Crystal record: Ta2TiVC3 (Cm)

Ta2TiVC3 was built from Ta2V2C3 (C2/m) by replacing 50% of the V by Hf in an ordered pattern, then replacing Hf by Ti.

We optimised the atoms and lattice with plane-wave r2SCAN in VASP, keeping the symmetry. For comparison we relaxed it with the machine-learned potential PET-OMat-S.

Computing times, on virtual CPUs of a shared Intel Xeon server
Method | k-points | One run
r2SCAN (VASP) | 12×12×7 | 3.1 min on 8 CPUs
mTASK (VASP) | 12×12×7 | 21 min on 6 CPUs
LAK (VASP) | 12×12×7 | 5.7 min on 6 CPUs
PET-OMat-S | n/a | under 1 s on 1 CPU
One run is the wall time to compute the 7-atom cell from scratch, at fixed geometry with those k-points, plus any analysis of its bands, orbitals and charges, which differs between methods.

The formation energy's elemental references include diamond-cubic C. Optical values are for the mean permittivity over polarisations, from direct transitions, broadened by 0.1 eV or more, and lack excitons, local fields and phonons. They have a k-mesh of their own (18×18×12), which can leave them a few per cent off. Free electrons have Gaussian fillings of 0.2 eV here, and an assumed damping of 0.1 eV. In tests on known metals, the reflectance of orange or red light was typically 5 points off, but up to 30 in coloured ones such as copper and gold. In tests on known crystals, the index and extinction at 193 nm were typically 0.1 off, and at times 0.6. The density of states is a broadened average over interpolated bands, and can be 20% or more from the value at the Fermi level itself.

Property | Method and value
Formation energy (eV/atom) | r2SCAN gives −0.807, PET-OMat-S gives −0.725
Volume per atom (Å³) | r2SCAN gives 11.68, PET-OMat-S gives 11.81
Reflectance at 589 nm (%) | r2SCAN gives 51.2
Refractive index at 589 nm | r2SCAN gives 3.67
Extinction coefficient at 193 nm | r2SCAN gives 2.20
Bulk modulus (GPa) | PET-OMat-S gives 223
Density of states at E_F (states/eV per atom) | r2SCAN gives 0.43

It has no band gap in r2SCAN, and the states at the Fermi level are mainly V d, Ta d and Ti d.

At 0 K, PET-OMat-S finds no imaginary vibration in a supercell of 56 atoms.

The crystal is monoclinic (Cm). Its primitive cell in extended XYZ format, in Å:
7
Lattice="5.1513 -1.5489 0.1087 5.1513 1.5489 0.1087 -1.3047 0 5.0967" pbc="T T T"
C 0.011 0 0.039
C 1.579 0 3.849
C 7.371 0 1.447
V 0.993 0 1.871
Ti 8.06 0 3.423
Ta 3.726 0 0.731
Ta 5.253 0 4.583